Relaxed structures: Ni2CuZn4

In Ni2CuZn4, every Zn atom was replaced by Al, Ga or In. Each began in the structure of Ni2CuZn4, and the atoms and the lattice relaxed within its symmetry.

Ni2CuZn4 (I4/mmm), relaxed in PBEsol (our DFT code):
{"group": "I4/mmm", "cell": {"a": 5.761, "c": 5.481}, "sites": [["Cu", "2a", 0, 0, 0], ["Ni", "4c", 0, 0.5, 0], ["Zn", "8f", 0.25, 0.25, 0.25]]}

Ni2CuZn4 (I4/mmm), relaxed in LDA (VASP):
{"group": "I4/mmm", "cell": {"a": 5.693, "c": 5.435}, "sites": [["Cu", "2a", 0, 0, 0], ["Ni", "4c", 0, 0.5, 0], ["Zn", "8f", 0.25, 0.25, 0.25]]}

Ni2CuZn4 (I4/mmm), relaxed in TM (VASP):
{"group": "I4/mmm", "cell": {"a": 5.761, "c": 5.49}, "sites": [["Cu", "2a", 0, 0, 0], ["Ni", "4c", 0, 0.5, 0], ["Zn", "8f", 0.25, 0.25, 0.25]]}

Ni2CuZn4 (I4/mmm), relaxed in r2SCAN+rVV10 (our DFT code):
{"group": "I4/mmm", "cell": {"a": 5.751, "c": 5.485}, "sites": [["Cu", "2a", 0, 0, 0], ["Ni", "4c", 0, 0.5, 0], ["Zn", "8f", 0.25, 0.25, 0.25]]}

Ni2CuZn4 (I4/mmm), relaxed in HSE06 (our DFT code):
{"group": "I4/mmm", "cell": {"a": 5.846, "c": 5.553}, "sites": [["Cu", "2a", 0, 0, 0], ["Ni", "4c", 0, 0.5, 0], ["Zn", "8f", 0.25, 0.25, 0.25]]}

Ni2CuZn4 (I4/mmm), relaxed in AM05 (SIESTA):
{"group": "I4/mmm", "cell": {"a": 5.71, "c": 5.532}, "sites": [["Cu", "2a", 0, 0, 0], ["Ni", "4c", 0, 0.5, 0], ["Zn", "8f", 0.25, 0.25, 0.25]]}

Ni2CuAl4 (I4/mmm), relaxed in r2SCAN (our DFT code):
{"group": "I4/mmm", "cell": {"a": 5.756, "c": 5.684}, "sites": [["Al", "8f", 0.25, 0.25, 0.25], ["Cu", "2a", 0, 0, 0], ["Ni", "4c", 0, 0.5, 0]]}

Ni2CuAl4 (I4/mmm), relaxed in PBEsol (our DFT code):
{"group": "I4/mmm", "cell": {"a": 5.752, "c": 5.679}, "sites": [["Al", "8f", 0.25, 0.25, 0.25], ["Cu", "2a", 0, 0, 0], ["Ni", "4c", 0, 0.5, 0]]}

Ni2CuAl4 (I4/mmm), relaxed in LDA (VASP):
{"group": "I4/mmm", "cell": {"a": 5.701, "c": 5.636}, "sites": [["Al", "8f", 0.25, 0.25, 0.25], ["Cu", "2a", 0, 0, 0], ["Ni", "4c", 0, 0.5, 0]]}

Ni2CuAl4 (I4/mmm), relaxed in r2SCAN+rVV10 (our DFT code):
{"group": "I4/mmm", "cell": {"a": 5.745, "c": 5.673}, "sites": [["Al", "8f", 0.25, 0.25, 0.25], ["Cu", "2a", 0, 0, 0], ["Ni", "4c", 0, 0.5, 0]]}

Ni2CuAl4 (I4/mmm), relaxed in HSE06 (our DFT code):
{"group": "I4/mmm", "cell": {"a": 5.758, "c": 5.72}, "sites": [["Al", "8f", 0.25, 0.25, 0.25], ["Cu", "2a", 0, 0, 0], ["Ni", "4c", 0, 0.5, 0]]}

Ni2CuGa4 (I4/mmm), relaxed in PBEsol (our DFT code):
{"group": "I4/mmm", "cell": {"a": 5.763, "c": 5.684}, "sites": [["Cu", "2a", 0, 0, 0], ["Ga", "8f", 0.25, 0.25, 0.25], ["Ni", "4c", 0, 0.5, 0]]}

Ni2CuGa4 (I4/mmm), relaxed in LDA (VASP):
{"group": "I4/mmm", "cell": {"a": 5.7, "c": 5.629}, "sites": [["Cu", "2a", 0, 0, 0], ["Ga", "8f", 0.25, 0.25, 0.25], ["Ni", "4c", 0, 0.5, 0]]}

Ni2CuGa4 (I4/mmm), relaxed in r2SCAN+rVV10 (our DFT code):
{"group": "I4/mmm", "cell": {"a": 5.748, "c": 5.686}, "sites": [["Cu", "2a", 0, 0, 0], ["Ga", "8f", 0.25, 0.25, 0.25], ["Ni", "4c", 0, 0.5, 0]]}

Ni2CuGa4 (I4/mmm), relaxed in HSE06 (our DFT code):
{"group": "I4/mmm", "cell": {"a": 5.801, "c": 5.702}, "sites": [["Cu", "2a", 0, 0, 0], ["Ga", "8f", 0.25, 0.25, 0.25], ["Ni", "4c", 0, 0.5, 0]]}

Ni2CuIn4 (I4/mmm), relaxed in PBEsol (our DFT code):
{"group": "I4/mmm", "cell": {"a": 6.237, "c": 6.172}, "sites": [["Cu", "2a", 0, 0, 0], ["In", "8f", 0.25, 0.25, 0.25], ["Ni", "4c", 0, 0.5, 0]]}

Ni2CuIn4 (I4/mmm), relaxed in LDA (VASP):
{"group": "I4/mmm", "cell": {"a": 6.168, "c": 6.11}, "sites": [["Cu", "2a", 0, 0, 0], ["In", "8f", 0.25, 0.25, 0.25], ["Ni", "4c", 0, 0.5, 0]]}

Ni2CuIn4 (I4/mmm), relaxed in TM (VASP):
{"group": "I4/mmm", "cell": {"a": 6.221, "c": 6.17}, "sites": [["Cu", "2a", 0, 0, 0], ["In", "8f", 0.25, 0.25, 0.25], ["Ni", "4c", 0, 0.5, 0]]}

Ni2CuIn4 (I4/mmm), relaxed in r2SCAN+rVV10 (our DFT code):
{"group": "I4/mmm", "cell": {"a": 6.236, "c": 6.182}, "sites": [["Cu", "2a", 0, 0, 0], ["In", "8f", 0.25, 0.25, 0.25], ["Ni", "4c", 0, 0.5, 0]]}

Ni2CuIn4 (I4/mmm), relaxed in HSE06 (our DFT code):
{"group": "I4/mmm", "cell": {"a": 6.293, "c": 6.185}, "sites": [["Cu", "2a", 0, 0, 0], ["In", "8f", 0.25, 0.25, 0.25], ["Ni", "4c", 0, 0.5, 0]]}

Ni2CuIn4 (I4/mmm), relaxed in AM05 (SIESTA):
{"group": "I4/mmm", "cell": {"a": 6.253, "c": 6.187}, "sites": [["Cu", "2a", 0, 0, 0], ["In", "8f", 0.25, 0.25, 0.25], ["Ni", "4c", 0, 0.5, 0]]}

Ni2CuAl4 (I4/mmm), held on the lattice of Ni2CuZn4, spin-polarized, relaxed in r2SCAN (our DFT code):
{"group": "I4/mmm", "cell": {"a": 5.777, "c": 5.504}, "sites": [["Al", "8f", 0.25, 0.25, 0.25], ["Cu", "2a", 0, 0, 0], ["Ni", "4c", 0, 0.5, 0]]}

Ni2CuAl4 (I4/mmm), held on the lattice of Ni2CuZn4, spin-polarized, relaxed in PBEsol (our DFT code):
{"group": "I4/mmm", "cell": {"a": 5.761, "c": 5.481}, "sites": [["Al", "8f", 0.25, 0.25, 0.25], ["Cu", "2a", 0, 0, 0], ["Ni", "4c", 0, 0.5, 0]]}

Ni2CuAl4 (I4/mmm), held on the lattice of Ni2CuZn4, spin-polarized, relaxed in LDA (VASP):
{"group": "I4/mmm", "cell": {"a": 5.693, "c": 5.435}, "sites": [["Al", "8f", 0.25, 0.25, 0.25], ["Cu", "2a", 0, 0, 0], ["Ni", "4c", 0, 0.5, 0]]}

Ni2CuAl4 (I4/mmm), held on the lattice of Ni2CuZn4, spin-polarized, relaxed in r2SCAN+rVV10 (our DFT code):
{"group": "I4/mmm", "cell": {"a": 5.751, "c": 5.485}, "sites": [["Al", "8f", 0.25, 0.25, 0.25], ["Cu", "2a", 0, 0, 0], ["Ni", "4c", 0, 0.5, 0]]}
